Relaxed structures: HgSbTeI

In HgSbTeI, one Hg atom in 6 was replaced by Al, Ga or In. All runs used one cell of 24 atoms, in which the atoms and the lattice relaxed.

HgSbTeI (Cm), relaxed in r2SCAN (our DFT code):
{"group": "Cm", "cell": {"a": 12.237, "b": 4.285, "c": 5.611, "beta": 94.69}, "sites": [["Hg", "2a", 0.4969, 0.5, 0.9985], ["I", "2a", 0.4747, 0, 0.522], ["Sb", "2a", 0.3035, 0.5, 0.2038], ["Te", "2a", 0.2121, 0, 0.8888]]}

HgSbTeI (Cm), relaxed in PBEsol (our DFT code):
{"group": "Cm", "cell": {"a": 12.129, "b": 4.234, "c": 5.366, "beta": 94.58}, "sites": [["Hg", "2a", 0.4969, 0.5, 0.9941], ["I", "2a", 0.4743, 0, 0.5268], ["Sb", "2a", 0.3033, 0.5, 0.2122], ["Te", "2a", 0.2127, 0, 0.8798]]}

HgSbTeI (Cm), relaxed in LDA (CP2K):
{"group": "Cm", "cell": {"a": 12.099, "b": 4.228, "c": 5.194, "beta": 93.11}, "sites": [["Hg", "2a", 0.4947, 0.5, 0.992], ["I", "2a", 0.4804, 0, 0.524], ["Sb", "2a", 0.2992, 0.5, 0.2183], ["Te", "2a", 0.213, 0, 0.8787]]}

Al substituting for Hg in HgSbTeI (Cm), 1 in 6, relaxed in r2SCAN (our DFT code):
24
Lattice="5.6521 -6.6961 5.6501 5.6521 6.6961 5.6501 -6.504 -6.6961 4.9918" pbc="T T T"
Al -0.037 0 0.637
I -0.109 -2.058 2.275
Sb 2.265 -4.299 4.356
Sb 2.281 0 4.447
Hg -0.323 -4.416 5.229
Hg -0.289 0 5.347
Te -3.049 -4.329 5.714
Te 2.978 -6.696 5.853
Te 3.029 -2.167 6.145
Te 3.029 2.167 6.145
I -0.552 -6.696 7.709
I 5.543 -4.639 7.925
I -0.408 -2.087 8.166
I 5.627 0 8.292
Sb 1.775 -8.865 9.657
Sb 1.775 -4.528 9.657
Sb 1.355 0 9.717
Sb 7.917 -2.397 10.006
Hg -0.762 -8.727 10.605
Hg -0.762 -4.665 10.605
Hg 5.329 -2.28 10.879
Te 2.634 -6.696 11.42
Te 2.603 -2.367 11.364
I 5.244 -4.609 13.816

Al substituting for Hg in HgSbTeI (Cm), 1 in 6, relaxed in PBEsol (our DFT code) (doubtful: it relaxed to a cell whose proportions differ from the given one's by over 8%):
24
Lattice="5.6407 -6.6691 5.1866 5.6407 6.6691 5.1866 -6.4395 -6.6691 4.5309" pbc="T T T"
Al 0.052 0 0.195
I -0.078 -2.013 2.062
Sb 2.254 -4.334 3.858
Sb 2.227 0 3.933
Hg -0.284 -4.363 4.838
Hg -0.3 0 4.918
Te -2.992 -4.347 5.335
Te 3.007 -6.669 5.425
Te 2.989 -2.177 5.649
Te 2.989 2.177 5.649
I -0.404 -6.669 7.089
I 5.563 -4.656 7.248
I -0.501 -2.042 7.509
I 5.606 0 7.638
Sb 1.777 -8.852 8.768
Sb 1.777 -4.486 8.768
Sb 1.75 0 8.91
Sb 7.895 -2.335 9.044
Hg -0.735 -8.749 9.761
Hg -0.735 -4.589 9.761
Hg 5.357 -2.306 10.025
Te 2.616 -6.669 10.49
Te 2.648 -2.322 10.522
I 5.14 -4.627 12.696

Al substituting for Hg in HgSbTeI (Cm), 1 in 6, relaxed in LDA (CP2K) (doubtful: it relaxed to a cell whose proportions differ from the given one's by over 8%):
24
Lattice="5.6698 -6.6402 5.163 5.6698 6.6402 5.163 -6.3758 -6.6402 4.4129" pbc="T T T"
Al 0.035 0 0.247
I -0.087 -2.024 2.071
Sb 2.315 -4.322 3.823
Sb 2.296 0 3.896
Hg -0.228 -4.361 4.774
Hg -0.229 0 4.868
Te -2.948 -4.336 5.223
Te 3.036 -6.64 5.422
Te 3.04 -2.175 5.612
Te 3.04 2.175 5.612
I -0.406 -6.64 6.986
I 5.583 -4.616 7.234
I -0.439 -2.068 7.352
I 5.6 0 7.572
Sb 1.896 -8.81 8.639
Sb 1.896 -4.47 8.639
Sb 1.79 0 8.767
Sb 7.985 -2.319 8.986
Hg -0.62 -8.72 9.605
Hg -0.62 -4.56 9.605
Hg 5.441 -2.279 9.937
Te 2.709 -6.64 10.373
Te 2.722 -2.304 10.386
I 5.231 -4.572 12.515

Ga substituting for Hg in HgSbTeI (Cm), 1 in 6, relaxed in r2SCAN (our DFT code):
24
Lattice="5.6309 -6.6708 5.6495 5.6309 6.6708 5.6495 -6.5144 -6.6708 5.0299" pbc="T T T"
Ga 0.005 0 0.597
I -0.089 -2.074 2.317
Sb 2.227 -4.278 4.365
Sb 2.25 0 4.446
Hg -0.351 -4.407 5.252
Hg -0.32 0 5.338
Te -3.077 -4.34 5.743
Te 2.989 -6.671 5.867
Te 2.999 -2.152 6.164
Te 2.999 2.152 6.164
I -0.515 -6.671 7.747
I 5.541 -4.597 7.967
I -0.43 -2.097 8.163
I 5.612 0 8.304
Sb 1.717 -8.842 9.679
Sb 1.717 -4.499 9.679
Sb 1.341 0 9.729
Sb 7.858 -2.392 10.015
Hg -0.802 -8.718 10.668
Hg -0.802 -4.624 10.668
Hg 5.28 -2.263 10.902
Te 2.592 -6.671 11.437
Te 2.554 -2.331 11.393
I 5.201 -4.573 13.812

Ga substituting for Hg in HgSbTeI (Cm), 1 in 6, relaxed in PBEsol (our DFT code):
24
Lattice="5.6789 -6.3865 5.4032 5.6789 6.3865 5.4032 -6.5426 -6.3865 4.7834" pbc="T T T"
Ga 0.125 0 0.275
I 0.015 -2.024 2.269
Sb 2.14 -4.193 4.044
Sb 2.15 0 4.144
Hg -0.353 -4.12 5.135
Hg -0.359 0 5.177
Te -3.081 -4.217 5.547
Te 3.039 -6.387 5.691
Te 3.019 -2.107 5.91
Te 3.019 2.107 5.91
I -0.399 -6.387 7.426
I 5.693 -4.363 7.672
I -0.477 -2.043 7.744
I 5.712 0 7.964
Sb 1.679 -8.488 9.173
Sb 1.679 -4.285 9.173
Sb 1.707 0 9.214
Sb 7.819 -2.193 9.447
Hg -0.816 -8.388 10.224
Hg -0.816 -4.385 10.224
Hg 5.326 -2.266 10.539
Te 2.602 -6.387 10.964
Te 2.598 -2.169 10.951
I 5.202 -4.344 13.147

Ga substituting for Hg in HgSbTeI (Cm), 1 in 6, relaxed in LDA (CP2K) (doubtful: it relaxed to a cell whose proportions differ from the given one's by over 8%):
24
Lattice="5.6159 -6.6277 5.2001 5.6159 6.6277 5.2001 -6.3685 -6.6277 4.5016" pbc="T T T"
Ga 0.055 0 0.393
I -0.077 -2.09 2.18
Sb 2.28 -4.322 3.876
Sb 2.256 0 3.94
Hg -0.259 -4.393 4.837
Hg -0.258 0 4.932
Te -2.984 -4.358 5.27
Te 3.014 -6.628 5.497
Te 2.994 -2.171 5.661
Te 2.994 2.171 5.661
I -0.399 -6.628 7.083
I -0.427 -2.129 7.348
I 5.539 -4.538 7.381
I 5.515 0 7.611
Sb 1.831 -8.799 8.736
Sb 1.831 -4.456 8.736
Sb 1.642 0 8.807
Sb 7.896 -2.306 9.076
Hg -0.668 -8.722 9.735
Hg -0.668 -4.533 9.735
Hg 5.357 -2.234 10.037
Te 2.638 -6.628 10.486
Te 2.632 -2.27 10.47
I 5.189 -4.498 12.549

In substituting for Hg in HgSbTeI (Cm), 1 in 6, relaxed in r2SCAN (our DFT code):
24
Lattice="5.6824 -6.6651 5.598 5.6824 6.6651 5.598 -6.5898 -6.6651 4.9962" pbc="T T T"
In 0.08 0 0.372
I -0.101 -2.142 2.362
Sb 2.168 -4.333 4.299
Sb 2.192 0 4.38
Hg -0.363 -4.375 5.306
Hg -0.348 0 5.365
Te -3.105 -4.357 5.719
Te 2.921 -6.665 5.882
Te 3.034 -2.169 6.066
Te 3.034 2.169 6.066
I -0.553 -6.665 7.706
I 5.581 -4.523 7.96
I -0.469 -2.137 8.039
I 5.666 0 8.237
Sb 1.71 -8.827 9.609
Sb 1.71 -4.503 9.609
Sb 1.682 0 9.661
Sb 7.851 -2.332 9.897
Hg -0.831 -8.74 10.556
Hg -0.831 -4.59 10.556
Hg 5.319 -2.29 10.904
Te 2.577 -2.308 11.317
Te 2.593 -6.665 11.358
I 5.214 -4.528 13.637

In substituting for Hg in HgSbTeI (Cm), 1 in 6, relaxed in PBEsol (our DFT code):
24
Lattice="5.6956 -6.4449 5.3888 5.6956 6.4449 5.3888 -6.5695 -6.4449 4.7732" pbc="T T T"
I 0.011 -2.073 2.316
Sb 2.133 -4.242 4.05
Sb 2.134 0 4.135
In -6.427 -6.445 4.843
Hg -0.352 -4.163 5.146
Hg -0.38 0 5.159
Hg 5.74 -2.047 5.445
Hg 5.74 2.047 5.445
Te -3.081 -4.256 5.535
Te 2.962 -6.445 5.727
Te 3.021 -2.127 5.887
Te 3.021 2.127 5.887
I -0.415 -6.445 7.443
I 5.707 -4.372 7.704
I -0.517 -2.085 7.688
I 5.721 0 7.944
Sb 1.669 -8.567 9.161
Sb 1.669 -4.323 9.161
Sb 1.927 0 9.167
Sb 7.829 -2.203 9.439
Hg 5.343 -2.282 10.535
Te 2.59 -6.445 10.928
Te 2.615 -2.189 10.923
I 5.179 -4.36 13.077

In substituting for Hg in HgSbTeI (Cm), 1 in 6, relaxed in LDA (CP2K) (doubtful: it relaxed to a cell whose proportions differ from the given one's by over 8%):
24
Lattice="5.6707 -6.6388 5.1934 5.6707 6.6388 5.1934 -6.4139 -6.6388 4.4703" pbc="T T T"
I -0.067 -2.128 2.21
Sb 2.259 -4.352 3.873
Sb 2.239 0 3.922
In -6.303 -6.639 4.556
Hg -0.259 -4.367 4.864
Hg -0.277 0 4.91
Te -2.981 -4.355 5.259
Te 2.972 -6.639 5.528
Te 3.027 -2.177 5.641
Te 3.027 2.177 5.641
I -0.434 -6.639 7.087
I -0.479 -2.142 7.314
I 5.604 -4.51 7.403
I 5.604 0 7.611
Sb 1.846 -8.809 8.717
Sb 1.846 -4.468 8.717
Sb 1.999 0 8.769
Sb 7.93 -2.287 9.067
Hg -0.664 -8.76 9.711
Hg -0.664 -4.518 9.711
Hg 5.412 -2.272 10.058
Te 2.664 -6.639 10.45
Te 2.69 -2.284 10.452
I 5.192 -4.497 12.507
